Relaxed structures: MgY6Ru5

In MgY6Ru5, one Ru atom in 10 (site 3 of 3) was replaced by Fe, Pd or Ag. All runs used one cell of 24 atoms, in which the atoms and the lattice relaxed.

MgY6Ru5 (C2/m), relaxed in r2SCAN:
{"group": "C2/m", "cell": {"a": 8.462, "b": 14.533, "c": 4.877, "beta": 125.19}, "sites": [["Mg", "2c", 0, 0, 0.5], ["Ru", "2b", 0, 0.5, 0], ["Ru", "4g", 0, 0.1614, 0], ["Ru", "4h", 0, 0.3334, 0.5], ["Y", "4i", 0.2329, 0.5, 0.7326], ["Y", "8j", 0.2414, 0.3268, 0.2414]]}

MgY6Ru5 (C2/m), relaxed in PBEsol:
{"group": "C2/m", "cell": {"a": 8.361, "b": 14.382, "c": 4.822, "beta": 125.2}, "sites": [["Mg", "2c", 0, 0, 0.5], ["Ru", "2b", 0, 0.5, 0], ["Ru", "4g", 0, 0.1615, 0], ["Ru", "4h", 0, 0.3336, 0.5], ["Y", "4i", 0.2333, 0.5, 0.7337], ["Y", "8j", 0.2418, 0.3269, 0.2418]]}

Fe substituting for Ru (site 3 of 3) in MgY6Ru5 (C2/m), 1 in 10, spin-polarized, relaxed in PBEsol:
24
Lattice="-2.4123 -3.4168 -7.198 2.4123 3.4168 -7.198 4.8243 -6.8333 0" pbc="T T T"
Ru 4.814 -6.83 -12.067
Y 2.409 -5.059 -11.914
Y 2.408 -1.763 -11.912
Y 4.848 -5.169 -9.693
Y 0.02 -1.657 -9.694
Fe 2.412 -6.833 -9.555
Ru 2.412 0 -9.601
Ru 2.411 -3.436 -9.525
Y 2.409 -8.434 -7.175
Ru 4.815 -6.83 -7.209
Y 2.415 -5.232 -7.175
Mg 0 -3.417 -7.218
Mg 4.824 -3.417 -7.195
Y 2.413 -1.596 -7.199
Y 2.412 1.596 -7.199
Ru 2.422 -3.42 -4.869
Ru 2.412 -6.833 -4.796
Ru 2.412 0 -4.8
Y 4.827 -5.191 -4.716
Y 0.004 -1.654 -4.714
Y 2.389 -5.081 -2.495
Y 2.392 -1.76 -2.496
Ru 4.825 -6.814 -2.327
Ru 2.422 -3.42 -0.011

Pd substituting for Ru (site 3 of 3) in MgY6Ru5 (C2/m), 1 in 10, relaxed in r2SCAN:
24
Lattice="-2.4365 -3.4642 -7.3022 2.4365 3.4642 -7.3022 4.8787 -6.9325 0" pbc="T T T"
Ru 4.877 -6.93 -12.246
Y 2.436 -5.11 -12.107
Y 2.434 -1.779 -12.087
Y 4.915 -5.233 -9.833
Y 0.036 -1.693 -9.834
Pd 2.441 -6.932 -9.729
Ru 2.436 -3.464 -9.661
Ru 2.438 -0.001 -9.738
Y 2.441 -8.565 -7.26
Ru 0.003 -6.929 -7.3
Y 2.441 -5.298 -7.26
Mg 0.001 -3.465 -7.324
Mg 4.877 -3.467 -7.301
Y 2.441 -1.617 -7.3
Ru 0 -0.002 -7.3
Y 2.435 1.615 -7.3
Ru 2.441 -6.932 -4.861
Ru 2.441 -3.469 -4.944
Ru 2.438 -0.001 -4.854
Y 4.882 -5.289 -4.804
Y 0.006 -1.687 -4.785
Y 2.403 -5.166 -2.531
Y 2.403 -1.774 -2.532
Ru 0.003 -0.002 -2.359

Pd substituting for Ru (site 3 of 3) in MgY6Ru5 (C2/m), 1 in 10, relaxed in PBEsol:
24
Lattice="-2.4096 -3.4255 -7.2226 2.4096 3.4255 -7.2226 4.8237 -6.8542 0" pbc="T T T"
Ru 4.82 -6.852 -12.111
Y 2.408 -5.055 -11.975
Y 2.406 -1.758 -11.955
Y 4.858 -5.173 -9.725
Y 0.034 -1.675 -9.725
Pd 2.413 -6.853 -9.622
Ru 2.409 -3.427 -9.558
Ru 2.411 -0.001 -9.63
Y 2.412 -8.469 -7.182
Ru 0.004 -6.85 -7.222
Y 2.414 -5.238 -7.182
Mg 0.001 -3.426 -7.244
Mg 4.823 -3.428 -7.22
Y 2.414 -1.601 -7.221
Ru -0.002 -0.002 -7.222
Y 2.408 1.599 -7.221
Ru 2.415 -3.43 -4.888
Ru 2.413 -6.853 -4.809
Y 4.828 -5.227 -4.752
Ru 2.411 -0.001 -4.803
Y 0.006 -1.669 -4.733
Y 2.378 -5.108 -2.503
Y 2.378 -1.752 -2.502
Ru 0.003 0 -2.336

Ag substituting for Ru (site 3 of 3) in MgY6Ru5 (C2/m), 1 in 10, relaxed in r2SCAN:
24
Lattice="-2.4426 -3.4764 -7.3218 2.4426 3.4764 -7.3218 4.8923 -6.9577 0" pbc="T T T"
Ru 4.884 -6.956 -12.272
Y 2.436 -5.094 -12.161
Y 2.435 -1.775 -12.129
Y 4.958 -5.233 -9.863
Y 0.068 -1.712 -9.868
Ru 2.444 -0.001 -9.77
Ag 2.448 -6.956 -9.74
Ru 2.44 -3.479 -9.687
Mg 0.002 -3.478 -7.372
Ru 0.008 -6.948 -7.325
Mg 4.891 -3.48 -7.309
Y 2.449 -1.622 -7.32
Ru -0.005 -0.007 -7.325
Y 2.44 1.62 -7.32
Y 2.448 -8.612 -7.236
Y 2.448 -5.301 -7.236
Ru 2.454 -3.48 -4.95
Ru 2.448 -6.956 -4.868
Ru 2.444 -0.001 -4.873
Y 4.902 -5.343 -4.839
Y 0.011 -1.704 -4.807
Y 2.38 -5.204 -2.541
Y 2.378 -1.767 -2.547
Ru 0.006 0 -2.365

Ag substituting for Ru (site 3 of 3) in MgY6Ru5 (C2/m), 1 in 10, relaxed in PBEsol:
24
Lattice="-2.4155 -3.4376 -7.2414 2.4155 3.4376 -7.2414 4.8361 -6.8788 0" pbc="T T T"
Ru 4.827 -6.877 -12.136
Y 2.408 -5.04 -12.026
Y 2.407 -1.755 -11.996
Y 4.899 -5.174 -9.753
Y 0.065 -1.693 -9.758
Ru 2.417 -0.001 -9.663
Ag 2.419 -6.878 -9.632
Ru 2.413 -3.441 -9.583
Mg 0.001 -3.439 -7.289
Y 2.418 -8.515 -7.158
Ru 0.009 -6.869 -7.245
Y 2.421 -5.241 -7.158
Mg 4.835 -3.44 -7.227
Y 2.421 -1.605 -7.242
Ru -0.006 -0.008 -7.245
Y 2.412 1.604 -7.242
Ru 2.427 -3.441 -4.895
Ru 2.419 -6.878 -4.815
Y 4.846 -5.278 -4.785
Y 0.011 -1.684 -4.754
Ru 2.417 -0.001 -4.822
Y 2.355 -5.144 -2.512
Y 2.353 -1.746 -2.517
Ru 0.005 0.002 -2.342
